Relaxed structures: Cr2Al

In Cr2Al, every Al atom was replaced by Zn, Sn or Tl. Each began in the structure of Cr2Al, and the atoms and the lattice relaxed within its symmetry.

Cr2Al (I4/mmm), relaxed in PBEsol (our DFT code):
{"group": "I4/mmm", "cell": {"a": 2.922, "c": 8.575}, "sites": [["Al", "2a", 0, 0, 0], ["Cr", "4e", 0, 0, 0.3152]]}

Cr2Al (I4/mmm), relaxed in optB86b-vdW (VASP):
{"group": "I4/mmm", "cell": {"a": 2.934, "c": 8.613}, "sites": [["Al", "2a", 0, 0, 0], ["Cr", "4e", 0, 0, 0.3152]]}

Cr2Al (I4/mmm), relaxed in mBEEF (VASP):
{"group": "I4/mmm", "cell": {"a": 2.894, "c": 8.679}, "sites": [["Al", "2a", 0, 0, 0], ["Cr", "4e", 0, 0, 0.3135]]}

Cr2Al (I4/mmm), relaxed in LDA (CP2K):
{"group": "I4/mmm", "cell": {"a": 2.889, "c": 8.47}, "sites": [["Al", "2a", 0, 0, 0], ["Cr", "4e", 0, 0, 0.3153]]}

Cr2Zn (I4/mmm), not the ground state, relaxed in optB86b-vdW (VASP) (doubtful):
{"group": "I4/mmm", "cell": {"a": 2.946, "c": 8.476}, "sites": [["Cr", "4e", 0, 0, 0.3133], ["Zn", "2a", 0, 0, 0]]}

Cr2Zn (I4/mmm), not the ground state, relaxed in mBEEF (VASP) (doubtful):
{"group": "I4/mmm", "cell": {"a": 2.897, "c": 8.632}, "sites": [["Cr", "4e", 0, 0, 0.3105], ["Zn", "2a", 0, 0, 0]]}

Cr2Zn (I4/mmm), not the ground state, relaxed in r2SCAN (our DFT code) (doubtful):
{"group": "I4/mmm", "cell": {"a": 2.942, "c": 8.459}, "sites": [["Cr", "4e", 0, 0, 0.3142], ["Zn", "2a", 0, 0, 0]]}

Cr2Zn (I4/mmm), not the ground state, relaxed in HSE06 (our DFT code) (doubtful):
{"group": "I4/mmm", "cell": {"a": 2.913, "c": 8.663}, "sites": [["Cr", "4e", 0, 0, 0.3103], ["Zn", "2a", 0, 0, 0]]}

Cr2Zn (I4/mmm), not the ground state, relaxed in LDA (CP2K) (doubtful):
{"group": "I4/mmm", "cell": {"a": 2.903, "c": 8.343}, "sites": [["Cr", "4e", 0, 0, 0.3135], ["Zn", "2a", 0, 0, 0]]}

Cr2Sn (I4/mmm), relaxed in optB86b-vdW (VASP):
{"group": "I4/mmm", "cell": {"a": 3.084, "c": 8.959}, "sites": [["Cr", "4e", 0, 0, 0.3149], ["Sn", "2a", 0, 0, 0]]}

Cr2Sn (I4/mmm), relaxed in mBEEF (VASP):
{"group": "I4/mmm", "cell": {"a": 3.056, "c": 8.953}, "sites": [["Cr", "4e", 0, 0, 0.3128], ["Sn", "2a", 0, 0, 0]]}

Cr2Sn (I4/mmm), relaxed in r2SCAN (our DFT code):
{"group": "I4/mmm", "cell": {"a": 3.086, "c": 8.948}, "sites": [["Cr", "4e", 0, 0, 0.3144], ["Sn", "2a", 0, 0, 0]]}

Cr2Sn (I4/mmm), relaxed in HSE06 (our DFT code):
{"group": "I4/mmm", "cell": {"a": 3.065, "c": 8.94}, "sites": [["Cr", "4e", 0, 0, 0.3128], ["Sn", "2a", 0, 0, 0]]}

Cr2Sn (I4/mmm), relaxed in LDA (CP2K):
{"group": "I4/mmm", "cell": {"a": 3.024, "c": 8.849}, "sites": [["Cr", "4e", 0, 0, 0.3146], ["Sn", "2a", 0, 0, 0]]}

Cr2Tl (I4/mmm), relaxed in optB86b-vdW (VASP):
{"group": "I4/mmm", "cell": {"a": 3.048, "c": 9.629}, "sites": [["Cr", "4e", 0, 0, 0.3042], ["Tl", "2a", 0, 0, 0]]}

Cr2Tl (I4/mmm), relaxed in mBEEF (VASP):
{"group": "I4/mmm", "cell": {"a": 3.012, "c": 9.661}, "sites": [["Cr", "4e", 0, 0, 0.3036], ["Tl", "2a", 0, 0, 0]]}

Cr2Tl (I4/mmm), relaxed in HSE06 (our DFT code):
{"group": "I4/mmm", "cell": {"a": 3.028, "c": 9.613}, "sites": [["Cr", "4e", 0, 0, 0.3043], ["Tl", "2a", 0, 0, 0]]}

Cr2Tl (I4/mmm), relaxed in LDA (CP2K):
{"group": "I4/mmm", "cell": {"a": 3.0, "c": 9.56}, "sites": [["Cr", "4e", 0, 0, 0.3035], ["Tl", "2a", 0, 0, 0]]}

Cr2Zn (I4/mmm), held on the lattice of Cr2Al, relaxed in PBEsol (our DFT code):
{"group": "I4/mmm", "cell": {"a": 2.922, "c": 8.575}, "sites": [["Cr", "4e", 0, 0, 0.3124], ["Zn", "2a", 0, 0, 0]]}

Cr2Zn (I4/mmm), held on the lattice of Cr2Al, relaxed in optB86b-vdW (VASP):
{"group": "I4/mmm", "cell": {"a": 2.934, "c": 8.615}, "sites": [["Cr", "4e", 0, 0, 0.3123], ["Zn", "2a", 0, 0, 0]]}

Cr2Zn (I4/mmm), held on the lattice of Cr2Al, relaxed in mBEEF (VASP):
{"group": "I4/mmm", "cell": {"a": 2.894, "c": 8.68}, "sites": [["Cr", "4e", 0, 0, 0.3102], ["Zn", "2a", 0, 0, 0]]}

Cr2Zn (I4/mmm), held on the lattice of Cr2Al, relaxed in r2SCAN (our DFT code):
{"group": "I4/mmm", "cell": {"a": 2.929, "c": 8.638}, "sites": [["Cr", "4e", 0, 0, 0.3128], ["Zn", "2a", 0, 0, 0]]}

Cr2Zn (I4/mmm), held on the lattice of Cr2Al, relaxed in HSE06 (our DFT code):
{"group": "I4/mmm", "cell": {"a": 2.901, "c": 8.696}, "sites": [["Cr", "4e", 0, 0, 0.3103], ["Zn", "2a", 0, 0, 0]]}

Cr2Zn (I4/mmm), held on the lattice of Cr2Al, relaxed in LDA (CP2K):
{"group": "I4/mmm", "cell": {"a": 2.889, "c": 8.47}, "sites": [["Cr", "4e", 0, 0, 0.3125], ["Zn", "2a", 0, 0, 0]]}
